Relaxed structures: NaLiMnS2

One point defect at a time was put into NaLiMnS2: Li vacancy; Li-on-Na antisite. The perfect cell has 30 atoms. Its lattice was held, and the atoms relaxed.

NaLiMnS2 (P1), spin-polarized, relaxed in r2SCAN (VASP):
30
Lattice="2.0126 3.4806 6.7474 -4.0252 6.9422 0.0097 -6.0378 -3.4615 6.7377" pbc="T T T"
Na 0.001 0.006 0.007
Na -2.012 3.478 0.012
S -2.013 1.159 1.649
S -4.025 4.63 1.654
Mn -2.012 1.154 4.024
Mn -4.025 4.625 4.029
S -4.025 2.33 4.808
S 0 2.33 4.808
S -6.037 5.801 4.812
S -2.012 5.801 4.812
Na -4.024 0.016 6.749
Na -6.037 3.487 6.754
Na -2.012 3.487 6.754
Na -4.024 6.958 6.759
S -6.038 1.169 8.392
S -2.013 1.169 8.392
S -8.051 4.64 8.397
S -4.025 4.64 8.397
Li -6.039 -1.152 8.944
Li -8.052 2.319 8.949
Li -4.027 2.319 8.949
Li -0.002 2.319 8.949
Li -6.039 5.791 8.953
Li -2.014 5.791 8.953
Mn -6.038 1.164 10.767
Mn -2.012 1.164 10.767
Mn -8.05 4.635 10.772
Mn -4.025 4.635 10.772
S -4.025 2.34 11.55
S -6.037 5.811 11.555

NaLiMnS2 (started in P1), spin-polarized, relaxed in PBEsol (GPAW) (doubtful: it relaxed to a cell whose proportions differ from the given one's by over 8%):
{"group": "Cm", "cell": {"a": 6.831, "b": 3.975, "c": 6.697, "beta": 90.24}, "sites": [["Li", "2a", 0.1674, 0.5, 0.3319], ["Mn", "2a", 0.3366, 0, 0.5966], ["Na", "2a", 0.4985, 0.5, 0.9984], ["S", "2a", 0.1647, 0.5, 0.7077], ["S", "2a", 0.3328, 0, 0.2467]]}

A neutral Li vacancy in NaLiMnS2 (P1), 30-atom cell, spin-polarized, relaxed in r2SCAN (VASP):
29
Lattice="2.0126 3.4806 6.7474 -4.0252 6.9422 0.0097 -6.0378 -3.4615 6.7377" pbc="T T T"
Na -0.008 0.098 0.099
Na -1.933 3.405 0.083
S -2.066 1.124 1.665
S -4.016 4.63 1.665
Mn -1.934 1.219 3.966
Mn -4.009 4.648 4.028
S -4.003 2.317 4.781
S -6.03 5.822 4.784
S -1.986 5.803 4.76
S 0.006 2.302 4.905
Na -4.107 -0.045 6.825
Na -6.032 3.494 6.755
Na -2.025 3.482 6.756
Na -4.021 6.963 6.76
S -6.033 1.215 8.354
S -2.024 1.159 8.403
S -8.017 4.624 8.409
S -4.023 4.653 8.412
Li -8.022 2.331 8.928
Li -4.041 2.327 8.933
Li -0.007 2.312 8.938
Li -6.043 5.793 8.966
Li -2.018 5.793 8.966
Mn -6.041 1.065 10.669
Mn -8.121 4.691 10.714
Mn -2.014 1.177 10.768
Mn -4.03 4.645 10.779
S -4.048 2.319 11.506
S -6.059 5.798 11.533

A neutral Li vacancy in NaLiMnS2 (P1), 30-atom cell, spin-polarized, relaxed in PBEsol (GPAW) (doubtful: it relaxed to a cell whose proportions differ from the given one's by over 8%):
29
Lattice="1.9874 3.4293 6.7041 -3.9748 6.8307 0.0143 -5.9622 -3.4014 6.6897" pbc="T T T"
S -1.995 1.135 1.692
S -3.97 4.566 1.667
Mn -1.927 1.183 3.952
Mn -3.962 4.562 4
S -3.954 2.286 4.721
S -5.963 5.741 4.728
S -1.961 5.729 4.708
S 0.003 2.26 4.778
Na -7.881 -0.028 6.745
Na -4.05 -0.023 6.749
Na -5.973 3.437 6.717
Na -1.977 3.438 6.705
Na -3.967 6.86 6.699
Na -5.967 -3.304 6.767
S -5.962 1.153 8.332
S -1.995 1.15 8.357
S -7.956 4.579 8.401
S -3.967 4.581 8.374
Li -7.922 2.295 8.907
Li -3.997 2.284 8.906
Li -0.009 2.286 8.924
Li -5.967 5.701 8.93
Li -1.979 5.715 8.931
Mn -5.971 1.056 10.611
Mn -1.994 1.147 10.691
Mn -8.006 4.608 10.66
Mn -3.973 4.568 10.703
S -3.997 2.301 11.398
S -5.979 5.709 11.429

A neutral Li-on-Na antisite in NaLiMnS2 (P1), 30-atom cell, spin-polarized, relaxed in r2SCAN (VASP):
30
Lattice="2.0126 3.4806 6.7474 -4.0252 6.9422 0.0097 -6.0378 -3.4615 6.7377" pbc="T T T"
Li -4.01 6.961 0.583
S -1.963 1.142 1.599
S -4.02 4.687 1.614
Mn -2.007 1.145 3.991
Mn -4.037 4.637 4.01
S -4.017 2.336 4.749
S -0.02 2.32 4.8
S -6.059 5.793 4.78
S -2.017 5.797 4.805
Na -8.018 0.043 6.715
Na -4.044 -0.005 6.725
Na -6.055 3.47 6.728
Na -2.01 3.469 6.716
Na -4.052 6.978 6.726
S -6.023 1.18 8.404
S -2.032 1.151 8.377
S -8.092 4.608 8.387
S -4.015 4.651 8.351
Li -4.009 2.337 8.928
Li -0.036 2.298 8.926
Li -6.047 5.771 8.932
Li -1.991 5.808 8.889
Li -6.021 -1.111 8.96
Li -8.02 2.3 8.981
Mn -4.021 4.635 10.732
Mn -2.053 1.137 10.768
Mn -6.011 1.16 10.797
Mn -8.06 4.645 10.793
S -4.019 2.363 11.544
S -6.028 5.791 11.529

A neutral Li-on-Na antisite in NaLiMnS2 (P1), 30-atom cell, spin-polarized, relaxed in PBEsol (GPAW) (doubtful: it relaxed to a cell whose proportions differ from the given one's by over 8%):
30
Lattice="1.9874 3.4293 6.7041 -3.9748 6.8307 0.0143 -5.9622 -3.4014 6.6897" pbc="T T T"
Li -3.967 6.846 0.481
S -1.945 1.123 1.607
S -3.969 4.612 1.619
Mn -1.975 1.117 3.969
Mn -3.976 4.557 3.98
S -3.961 2.309 4.691
S -0.009 2.297 4.745
S -5.973 5.708 4.728
S -1.986 5.713 4.744
Na -3.993 0.015 6.667
Na -5.975 3.431 6.67
Na -1.984 3.42 6.667
Na -3.983 6.869 6.678
S -2.008 1.139 8.343
S -7.997 4.549 8.336
S -3.968 4.585 8.326
S -5.948 1.169 8.359
Li -5.964 -1.094 8.928
Li -7.921 2.279 8.937
Li -3.968 2.305 8.922
Li -0.035 2.268 8.915
Li -5.982 5.682 8.912
Li -1.965 5.721 8.877
Mn -5.935 1.138 10.715
Mn -2.015 1.116 10.697
Mn -7.964 4.56 10.706
Mn -3.972 4.561 10.673
S -3.966 2.33 11.443
S -5.966 5.711 11.435
Na -5.936 3.47 13.363
